Relaxed structures: GaN

Shear strain was applied to GaN between [0001] and [1-100]. The strain is the decrease of the right angle between them, in hundredths of a radian. Only the atoms relaxed in the strained cells.

GaN (P63mc), +1.5% shear strain between [0001] and [1-100], relaxed in BEEF-vdW (VASP):
{"group": "Cm", "cell": {"a": 5.592, "b": 3.229, "c": 5.264, "beta": 90.86}, "sites": [["Ga", "2a", 0.1672, 0.5, 0.0002], ["Ga", "2a", 0.3339, 0, 0.5002], ["N", "2a", 0.1662, 0.5, 0.3766], ["N", "2a", 0.3327, 0, 0.8766]]}

GaN (P63mc), +1.5% shear strain between [0001] and [1-100], relaxed in LDA (GPAW):
{"group": "Cm", "cell": {"a": 5.535, "b": 3.196, "c": 5.2, "beta": 90.86}, "sites": [["Ga", "2a", 0.1673, 0.5, 0], ["Ga", "2a", 0.334, 0, 0.5], ["N", "2a", 0.1661, 0.5, 0.3768], ["N", "2a", 0.3327, 0, 0.8768]]}

GaN (P63mc), +3% shear strain between [0001] and [1-100], relaxed in BEEF-vdW (VASP):
{"group": "Cm", "cell": {"a": 5.593, "b": 3.229, "c": 5.265, "beta": 91.72}, "sites": [["Ga", "2a", 0.1676, 0.5, 0.0002], ["Ga", "2a", 0.3345, 0, 0.5002], ["N", "2a", 0.1658, 0.5, 0.3766], ["N", "2a", 0.3321, 0, 0.8766]]}

GaN (P63mc), +3% shear strain between [0001] and [1-100], relaxed in LDA (GPAW):
{"group": "Cm", "cell": {"a": 5.535, "b": 3.196, "c": 5.201, "beta": 91.72}, "sites": [["Ga", "2a", 0.1679, 0.5, 0], ["Ga", "2a", 0.3346, 0, 0.5], ["N", "2a", 0.1655, 0.5, 0.3768], ["N", "2a", 0.332, 0, 0.8768]]}

GaN (P63mc), +4.5% shear strain between [0001] and [1-100], relaxed in BEEF-vdW (VASP):
{"group": "Cm", "cell": {"a": 5.593, "b": 3.229, "c": 5.266, "beta": 92.58}, "sites": [["Ga", "2a", 0.1681, 0.5, 0.0003], ["Ga", "2a", 0.3351, 0, 0.5003], ["N", "2a", 0.1654, 0.5, 0.3766], ["N", "2a", 0.3314, 0, 0.8765]]}

GaN (P63mc), +4.5% shear strain between [0001] and [1-100], relaxed in LDA (GPAW):
{"group": "Cm", "cell": {"a": 5.536, "b": 3.196, "c": 5.201, "beta": 92.58}, "sites": [["Ga", "2a", 0.1685, 0.5, 0.0001], ["Ga", "2a", 0.3353, 0, 0.5001], ["N", "2a", 0.165, 0.5, 0.3767], ["N", "2a", 0.3312, 0, 0.8767]]}
